Relaxed structures: Pd6CuBi

One point defect at a time was put into Pd6CuBi: Pd vacancy (next to 4 Cu and 8 Pd); Cu-on-Pd antisite (next to 2 Bi, 2 Cu and 8 Pd); Pd-on-Bi antisite. The perfect cell has 32 atoms. Its lattice was held, and the atoms relaxed.

A neutral Pd vacancy (next to 4 Cu and 8 Pd) in Pd6CuBi (P4/mmm), 32-atom cell, relaxed in r2SCAN:
{"group": "I4/mmm", "cell": {"a": 8.071, "c": 15.412}, "sites": [["Bi", "8f", 0.25, 0.25, 0.25], ["Cu", "8h", 0.2451, 0.2451, 0.5], ["Pd", "2b", 0, 0, 0.5], ["Pd", "4c", 0, 0.5, 0], ["Pd", "4d", 0, 0.5, 0.25], ["Pd", "4e", 0, 0, 0.2483], ["Pd", "16n", 0, 0.2414, 0.1103], ["Pd", "16n", 0, 0.2518, 0.3828]]}

A neutral Pd vacancy (next to 4 Cu and 8 Pd) in Pd6CuBi (P4/mmm), 32-atom cell, relaxed in PBEsol:
{"group": "I4/mmm", "cell": {"a": 7.964, "c": 15.459}, "sites": [["Bi", "8f", 0.25, 0.25, 0.25], ["Cu", "8h", 0.2457, 0.2457, 0.5], ["Pd", "2b", 0, 0, 0.5], ["Pd", "4c", 0, 0.5, 0], ["Pd", "4d", 0, 0.5, 0.25], ["Pd", "4e", 0, 0, 0.2481], ["Pd", "16n", 0, 0.2422, 0.1108], ["Pd", "16n", 0, 0.2516, 0.3829]]}

A neutral Cu-on-Pd antisite (next to 2 Bi, 2 Cu and 8 Pd) in Pd6CuBi (P4/mmm), 32-atom cell, relaxed in r2SCAN:
32
Lattice="0 8.0707 0 -8.0707 0 0 4.0353 4.0353 7.706" pbc="T T T"
Pd -4.035 0.016 0.013
Pd 0 0.064 0.018
Pd -4.035 4.02 0.013
Pd 0 3.972 0.018
Cu -6.051 6.053 0.022
Cu -2.019 6.053 0.022
Cu 0 2.018 1.7
Pd -4.035 2.018 1.813
Pd -6.073 3.984 1.806
Pd -1.998 3.984 1.806
Pd -4.035 6.053 1.797
Pd 0 6.053 1.78
Pd -6.073 8.122 1.806
Pd -1.998 8.122 1.806
Pd 0 3.95 3.811
Pd -4.035 4.051 3.846
Bi -1.987 6.053 3.831
Bi 1.987 6.053 3.831
Pd -4.035 8.055 3.846
Pd 0 8.155 3.811
Bi -6.023 10.088 3.9
Bi -2.048 10.088 3.9
Pd -2.015 4.04 5.908
Pd 2.015 4.04 5.908
Pd -4.035 6.053 5.87
Pd 0 6.053 5.887
Pd -2.015 8.066 5.908
Pd 2.015 8.066 5.908
Pd -4.035 10.088 5.949
Pd 0 10.088 5.947
Cu -2.026 6.053 7.701
Cu 2.026 6.053 7.701

A neutral Cu-on-Pd antisite (next to 2 Bi, 2 Cu and 8 Pd) in Pd6CuBi (P4/mmm), 32-atom cell, relaxed in PBEsol:
32
Lattice="0 7.9636 0 -7.9636 0 0 3.9818 3.9818 7.7296" pbc="T T T"
Pd -3.982 0.008 0.013
Pd 0 0.053 0.015
Pd 0 3.929 0.015
Pd -3.982 3.974 0.013
Cu -5.972 5.973 0.019
Cu -1.992 5.973 0.019
Cu 0 1.991 1.718
Pd -3.982 1.991 1.812
Pd -5.994 3.937 1.811
Pd -1.969 3.937 1.811
Pd -3.982 5.973 1.807
Pd 0 5.973 1.787
Pd -5.994 8.008 1.811
Pd -1.969 8.008 1.811
Pd 0 3.915 3.833
Bi -1.961 5.973 3.847
Bi 1.961 5.973 3.847
Pd 0 8.031 3.833
Pd -3.982 3.997 3.856
Pd -3.982 7.948 3.856
Bi -5.947 9.955 3.898
Bi -2.017 9.955 3.898
Pd -1.989 3.985 5.927
Pd 1.989 3.985 5.927
Pd -3.982 5.973 5.895
Pd 0 5.973 5.92
Pd -1.989 7.96 5.927
Pd 1.989 7.96 5.927
Pd -3.982 9.955 5.954
Pd 0 9.954 5.955
Cu -2 5.973 7.727
Cu 2 5.973 7.727

A neutral Pd-on-Bi antisite in Pd6CuBi (P4/mmm), 32-atom cell, relaxed in r2SCAN:
{"group": "I4/mmm", "cell": {"a": 8.071, "c": 15.412}, "sites": [["Bi", "2a", 0, 0, 0], ["Bi", "4c", 0, 0.5, 0], ["Cu", "4d", 0, 0.5, 0.25], ["Cu", "4e", 0, 0, 0.2496], ["Pd", "2b", 0, 0, 0.5], ["Pd", "8f", 0.25, 0.25, 0.25], ["Pd", "8h", 0.2445, 0.2445, 0.5], ["Pd", "16n", 0, 0.2457, 0.3678], ["Pd", "16n", 0, 0.2516, 0.1323]]}

A neutral Pd-on-Bi antisite in Pd6CuBi (P4/mmm), 32-atom cell, relaxed in PBEsol:
{"group": "I4/mmm", "cell": {"a": 7.964, "c": 15.459}, "sites": [["Bi", "2a", 0, 0, 0], ["Bi", "4c", 0, 0.5, 0], ["Cu", "4d", 0, 0.5, 0.25], ["Cu", "4e", 0, 0, 0.2494], ["Pd", "2b", 0, 0, 0.5], ["Pd", "8f", 0.25, 0.25, 0.25], ["Pd", "8h", 0.2446, 0.2446, 0.5], ["Pd", "16n", 0, 0.2455, 0.3681], ["Pd", "16n", 0, 0.2516, 0.1325]]}
